Relaxed structures: HgCdZn2S4

In HgCdZn2S4, one Zn atom in 8 (site 2 of 2) was replaced by Al, Cu or Ga. All runs used one cell of 32 atoms, in which the atoms and the lattice relaxed.

Al substituting for Zn (site 2 of 2) in HgCdZn2S4 (P3m1), 1 in 8, relaxed in PBEsol:
{"group": "P3m1", "cell": {"a": 7.905, "c": 13.179}, "sites": [["Al", "1a", 0, 0, 0.2507], ["Cd", "1b", "1/3", "2/3", 0.506], ["Cd", "3d", 0.3366, 0.1683, 0.5045], ["Hg", "1b", "1/3", "2/3", 0.0036], ["Hg", "3d", 0.3308, 0.1654, 0.0017], ["S", "1a", 0, 0, 0.4235], ["S", "1b", "1/3", "2/3", 0.196], ["S", "1b", "1/3", "2/3", 0.6953], ["S", "1c", "2/3", "1/3", 0.9256], ["S", "3d", 0.0011, 0.5006, 0.4277], ["S", "3d", 0.1674, 0.3348, 0.9233], ["S", "3d", 0.3267, 0.1633, 0.1985], ["S", "3d", 0.3329, 0.1665, 0.6942], ["Zn", "1c", "2/3", "1/3", 0.7488], ["Zn", "3d", 0.0067, 0.5034, 0.2528], ["Zn", "3d", 0.1667, 0.3334, 0.7475]]}

Cu substituting for Zn (site 2 of 2) in HgCdZn2S4 (P3m1), 1 in 8, relaxed in PBEsol:
{"group": "P3m1", "cell": {"a": 7.827, "c": 13.121}, "sites": [["Cd", "1b", "1/3", "2/3", 0.502], ["Cd", "3d", 0.3288, 0.1644, 0.5028], ["Cu", "1a", 0, 0, 0.2498], ["Hg", "1b", "1/3", "2/3", 0.0061], ["Hg", "3d", 0.3356, 0.1678, 0.0105], ["S", "1a", 0, 0, 0.4217], ["S", "1b", "1/3", "2/3", 0.1963], ["S", "1b", "1/3", "2/3", 0.6937], ["S", "1c", "2/3", "1/3", 0.9235], ["S", "3d", 0.1656, 0.3312, 0.9247], ["S", "3d", 0.3268, 0.1634, 0.198], ["S", "3d", 0.3332, 0.1666, 0.694], ["S", "3d", 0.5007, 0.0013, 0.4257], ["Zn", "1c", "2/3", "1/3", 0.7471], ["Zn", "3d", 0.1667, 0.3334, 0.7484], ["Zn", "3d", 0.5015, 0.0029, 0.2489]]}

Ga substituting for Zn (site 2 of 2) in HgCdZn2S4 (P3m1), 1 in 8, relaxed in PBEsol:
{"group": "P3m1", "cell": {"a": 7.92, "c": 13.126}, "sites": [["Cd", "1b", "1/3", "2/3", 0.5051], ["Cd", "3d", 0.3359, 0.1679, 0.5041], ["Ga", "1a", 0, 0, 0.2481], ["Hg", "1b", "1/3", "2/3", 0.0053], ["Hg", "3d", 0.3331, 0.1665, 0.0019], ["S", "1a", 0, 0, 0.4268], ["S", "1b", "1/3", "2/3", 0.1978], ["S", "1b", "1/3", "2/3", 0.6956], ["S", "1c", "2/3", "1/3", 0.9241], ["S", "3d", 0.0009, 0.5005, 0.4279], ["S", "3d", 0.1673, 0.3345, 0.9247], ["S", "3d", 0.3328, 0.1664, 0.6948], ["S", "3d", 0.3371, 0.1685, 0.1966], ["Zn", "1c", "2/3", "1/3", 0.7474], ["Zn", "3d", 0.0027, 0.5014, 0.2519], ["Zn", "3d", 0.1668, 0.3335, 0.748]]}
